Relaxed structures: Ga2PAs

In Ga2PAs, one P atom in 8 was replaced by C, Si or Te. All runs used one cell of 32 atoms, in which the atoms and the lattice relaxed.

C substituting for P in Ga2PAs (Pmn21), 1 in 8, relaxed in r2SCAN:
32
Lattice="-7.7643 0.0006 -5.4984 7.7643 0.0006 -5.4984 0 -7.7901 5.4992" pbc="T T T"
As -1.893 -1.017 -8.207
As 1.893 -1.017 -8.207
Ga -3.893 -1.043 -6.844
Ga 3.893 -1.043 -6.844
Ga 0 -4.564 -6.735
Ga 0 -1.294 -6.636
As 0 -6.732 -5.522
C 0 -2.958 -5.502
P -3.815 -2.949 -5.486
P 3.815 -2.949 -5.486
Ga -1.673 -2.978 -4.353
Ga 1.673 -2.978 -4.353
Ga -5.787 -2.969 -4.162
Ga 5.787 -2.969 -4.162
Ga -1.919 -6.773 -4.051
Ga 1.919 -6.773 -4.051
P -1.916 -4.797 -2.795
P 1.916 -4.797 -2.795
As -1.922 -1.043 -2.801
As 1.922 -1.043 -2.801
P -5.861 -4.811 -2.704
P 5.861 -4.811 -2.704
Ga 0 -4.85 -1.424
Ga -3.868 -4.79 -1.445
Ga 3.868 -4.79 -1.445
Ga 0 -1.002 -1.331
As 0 -6.86 -0.021
As -3.879 -6.784 -0.002
As 3.879 -6.784 -0.002
P 0 -2.954 0.003
Ga -1.915 -6.748 1.455
Ga 1.915 -6.748 1.455

C substituting for P in Ga2PAs (Pmn21), 1 in 8, relaxed in PBEsol:
32
Lattice="-7.7462 0.0005 -5.4882 7.7462 0.0005 -5.4882 0 -7.7716 5.4888" pbc="T T T"
As -1.883 -1.015 -8.19
As 1.883 -1.015 -8.19
Ga -3.883 -1.043 -6.83
Ga 3.883 -1.043 -6.83
Ga 0 -4.549 -6.723
Ga 0 -1.296 -6.619
As 0 -6.713 -5.517
C 0 -2.954 -5.491
P -3.802 -2.944 -5.47
P 3.802 -2.944 -5.47
Ga -1.666 -2.974 -4.349
Ga 1.666 -2.974 -4.349
Ga -5.772 -2.963 -4.156
Ga 5.772 -2.963 -4.156
Ga -1.914 -6.754 -4.042
Ga 1.914 -6.754 -4.042
P -1.912 -4.779 -2.791
P 1.912 -4.779 -2.791
As -1.919 -1.047 -2.8
As 1.919 -1.047 -2.8
P -5.851 -4.799 -2.696
P 5.851 -4.799 -2.696
Ga -3.859 -4.776 -1.445
Ga 0 -4.838 -1.423
Ga 3.859 -4.776 -1.445
Ga 0 -1.003 -1.328
As -3.869 -6.766 -0.003
As 0 -6.847 -0.026
As 3.869 -6.766 -0.003
P 0 -2.95 0.005
Ga -1.909 -6.73 1.456
Ga 1.909 -6.73 1.456

Si substituting for P in Ga2PAs (Pmn21), 1 in 8, relaxed in r2SCAN:
32
Lattice="-7.8721 0.0011 -5.5653 7.8721 0.0011 -5.5653 0 -7.873 5.567" pbc="T T T"
As -1.967 -0.998 -8.358
As 1.967 -0.998 -8.358
Ga 0 -4.859 -7.011
Ga -3.927 -1.038 -6.901
Ga 0 -1.033 -6.907
Ga 3.927 -1.038 -6.901
As 0 -6.864 -5.575
P -3.951 -2.982 -5.555
Si 0 -2.979 -5.556
P 3.951 -2.982 -5.555
Ga -5.913 -3.003 -4.217
Ga -1.972 -3.01 -4.226
Ga 1.972 -3.01 -4.226
Ga 5.913 -3.003 -4.217
Ga -1.967 -6.823 -4.129
Ga 1.967 -6.823 -4.129
P -5.902 -4.9 -2.791
P -1.981 -4.889 -2.769
P 1.981 -4.889 -2.769
P 5.902 -4.9 -2.791
As -1.979 -1.014 -2.777
As 1.979 -1.014 -2.777
Ga -3.944 -4.869 -1.43
Ga 0 -4.856 -1.444
Ga 3.944 -4.869 -1.43
Ga 0 -1.044 -1.348
As -3.937 -6.862 0
As 3.937 -6.862 0
As 0 -6.845 -0.009
P 0 -2.981 0.003
Ga -1.969 -6.845 1.436
Ga 1.969 -6.845 1.436

Si substituting for P in Ga2PAs (Pmn21), 1 in 8, relaxed in PBEsol:
32
Lattice="-7.8523 0.0016 -5.5568 7.8523 0.0016 -5.5568 0 -7.8578 5.5591" pbc="T T T"
As -1.961 -0.996 -8.347
As 1.961 -0.996 -8.347
Ga 0 -4.847 -7.003
Ga -3.916 -1.038 -6.888
Ga 0 -1.033 -6.893
Ga 3.916 -1.038 -6.888
As 0 -6.847 -5.57
P -3.941 -2.977 -5.545
Si 0 -2.975 -5.546
P 3.941 -2.977 -5.545
Ga -5.898 -2.999 -4.211
Ga -1.969 -3.006 -4.219
Ga 1.969 -3.006 -4.219
Ga 5.898 -2.999 -4.211
Ga -1.962 -6.806 -4.12
Ga 1.962 -6.806 -4.12
P -5.888 -4.889 -2.786
P -1.977 -4.877 -2.764
P 1.977 -4.877 -2.764
P 5.888 -4.889 -2.786
As -1.975 -1.014 -2.774
As 1.975 -1.014 -2.774
Ga -3.935 -4.858 -1.429
Ga 3.935 -4.858 -1.429
Ga 0 -4.843 -1.443
Ga 0 -1.044 -1.343
As -3.928 -6.847 -0.001
As 0 -6.83 -0.011
As 3.928 -6.847 -0.001
P 0 -2.977 0.004
Ga -1.964 -6.83 1.437
Ga 1.964 -6.83 1.437

Te substituting for P in Ga2PAs (Pmn21), 1 in 8, relaxed in r2SCAN:
32
Lattice="-7.9653 -0.0008 -5.5976 7.9653 -0.0008 -5.5976 0 -7.9469 5.5965" pbc="T T T"
As -2.027 -1.011 -8.43
As 2.027 -1.011 -8.43
Ga 0 -5.139 -7.206
Ga 0 -0.818 -7.114
Ga -3.976 -1.035 -6.927
Ga 3.976 -1.035 -6.927
As 0 -6.97 -5.586
P -4.036 -3.016 -5.608
Te 0 -3.009 -5.59
P 4.036 -3.016 -5.608
Ga -6.004 -3.04 -4.254
Ga 6.004 -3.04 -4.254
Ga -2.01 -6.89 -4.167
Ga 2.01 -6.89 -4.167
Ga -2.231 -3.032 -4.087
Ga 2.231 -3.032 -4.087
P -5.947 -4.953 -2.829
P -2.011 -4.965 -2.767
P 2.011 -4.965 -2.767
P 5.947 -4.953 -2.829
As -2.007 -0.993 -2.766
As 2.007 -0.993 -2.766
Ga 0 -4.887 -1.45
Ga -3.991 -4.934 -1.433
Ga 3.991 -4.934 -1.433
Ga 0 -1.073 -1.345
As -3.984 -6.925 -0.002
As 0 -6.873 0.011
As 3.984 -6.925 -0.002
P 0 -3.013 -0.002
Ga -2.012 -6.905 1.426
Ga 2.012 -6.905 1.426

Te substituting for P in Ga2PAs (Pmn21), 1 in 8, relaxed in PBEsol:
32
Lattice="-7.9438 -0.0008 -5.5893 7.9438 -0.0008 -5.5893 0 -7.9287 5.5882" pbc="T T T"
As -2.025 -1.012 -8.42
As 2.025 -1.012 -8.42
Ga 0 -5.126 -7.195
Ga 0 -0.818 -7.103
Ga -3.966 -1.035 -6.915
Ga 3.966 -1.035 -6.915
As 0 -6.953 -5.575
P -4.026 -3.011 -5.601
Te 0 -3.003 -5.581
P 4.026 -3.011 -5.601
Ga -5.988 -3.035 -4.25
Ga 5.988 -3.035 -4.25
Ga -2.005 -6.873 -4.158
Ga 2.005 -6.873 -4.158
Ga -2.224 -3.026 -4.082
Ga 2.224 -3.026 -4.082
P -2.004 -4.954 -2.761
P 2.004 -4.954 -2.761
P -5.929 -4.939 -2.824
P 5.929 -4.939 -2.824
As -2.001 -0.989 -2.762
As 2.001 -0.989 -2.762
Ga -3.98 -4.921 -1.433
Ga 0 -4.874 -1.449
Ga 3.98 -4.921 -1.433
Ga 0 -1.072 -1.341
As -3.974 -6.908 -0.004
As 0 -6.854 0.012
As 3.974 -6.908 -0.004
P 0 -3.008 -0.001
Ga -2.007 -6.886 1.426
Ga 2.007 -6.886 1.426
